Orthorhombic Mn3NiSi2O8 from first principles

The starting structure is that of Mn2GeO4 (Imma), with the Mn on one of its sites replaced by Ni, and Ge replaced by Si.

Method
VASP relaxed the atoms and the lattice in PBE+U, with PBE PAW potentials (O, Si, Mn_pv, Ni_pv), a 520 eV cutoff, Gaussian smearing of 0.05 eV, U = 3.9 eV on Mn d, U = 6.2 eV on Ni d and 5×5×5 k-points along the computed cell's own vectors. r2SCAN was run once at that geometry, with no U, from the same starting spins. The spins are collinear and spin–orbit coupling is left out, so no moment has an orbital part. An atom's moment is the part within a sphere round it, so the atoms' moments needn't add up to the cell's. In a test, such moments on V to Ni lay typically 0.2 to 0.4 μB from measured ordered moments. In a test, a search of spin orders like the one below ended with antiparallel spins for three in four known antiferromagnets, and with parallel ones for seven in eight ferromagnets.

Computing times, on virtual CPUs of a shared Intel Xeon server
Method | k-points | Work | Runs | Total CPU time
PBE+U (VASP) | 5×5×5 | 1 cell of 28 atoms, relaxed | 6 | 11 h
r2SCAN (VASP) | 5×5×5 | 1 cell of 28 atoms, fixed geometry | 1 | 4 h
A total includes any relaxation, mostly from another method's geometry, and further runs for band edges, spin states, other properties or references, whose cells and meshes can differ.

The PBE+U formation energy is against the pure elements, each relaxed by the same method but with no U on Mn or Ni. It includes the fitted corrections of Wang et al. (2021) that the Materials Project uses: −0.687 eV for each O, −1.668 eV for each Mn and −2.541 eV for each Ni. In a test on known compounds, such values lay typically 0.05 eV per atom from measured enthalpies, and over 0.18 in one case of ten. It doesn't show whether the crystal is stable against other compounds.

Structure
The crystal is orthorhombic (Imma). Its 28-atom cell in extended XYZ format, in Å:
28
Lattice="-2.9394 5.924 4.3268 2.9394 -5.924 4.3268 2.9394 5.924 -4.3268" pbc="T T T"
O 1.375 -1.407 4.242
O 1.375 1.407 4.411
O 1.564 1.407 -0.084
O -1.375 4.517 4.411
O 1.564 7.331 0.084
O 1.564 4.517 -0.084
O 1.375 4.517 4.411
O 4.314 1.407 -0.084
O 2.939 -0.23 2.148
O 0 6.154 2.179
O 0 0.23 6.474
O 2.939 5.694 -2.148
O 0 2.962 1.826
O 2.939 2.962 2.501
O 2.939 2.962 -1.763
O 0 2.962 6.09
Si 0 1.421 5.332
Si 2.939 4.503 -1.006
Si 0 4.503 5.332
Si 2.939 1.421 -1.006
Mn 2.939 -2.962 3.992
Mn 0 8.886 0.335
Mn 1.47 1.461 2.163
Mn -1.47 4.463 2.163
Mn 1.47 7.386 -2.163
Mn 1.47 4.463 2.163
Ni 0 0 0
Ni 0 5.924 0

Spin moments in μB, in the same order of atoms:
PBE+U: 0.01 0.01 0.01 0.01 −0.03 −0.03 −0.03 −0.03 −0.02 −0.02 −0.02 −0.02 0.03 0.03 0.01 0.01 0.00 0.00 0.00 0.00 4.63 4.63 4.60 4.60 −4.60 −4.60 −1.79 −1.79
r2SCAN: 0.01 0.01 0.01 0.01 −0.04 −0.04 −0.04 −0.04 −0.04 −0.04 −0.04 −0.04 0.04 0.04 0.01 0.01 0.00 0.00 0.00 0.00 4.55 4.55 4.51 4.51 −4.50 −4.50 −1.68 −1.68

Results
Property | Method and value
Net spin moment of the 28-atom cell | PBE+U gives 6.00 μB, r2SCAN gives 6.00 μB
Formation energy | PBE+U gives −2.420 eV/atom
Volume | PBE+U gives 10.76 Å³ per atom

In PBE+U the state given has antiparallel spins that don't cancel, and a gap at the computed k-points. Its spins started with sizes of 5 μB on Mn and 3 μB on Ni. The crystal was first relaxed from a start with parallel spins, and two other patterns of signs were then tried at that geometry. The lower lay 30 meV per atom of Mn or Ni below the first state, so it was relaxed in its turn and is the one given. The first had parallel spins, with a net moment of 34.00 μB for this cell. An order that wasn't tried may lie lower. The relaxation kept the symmetry of the atoms and their starting spins. Any distortions of under 0.02 Å were then averaged out.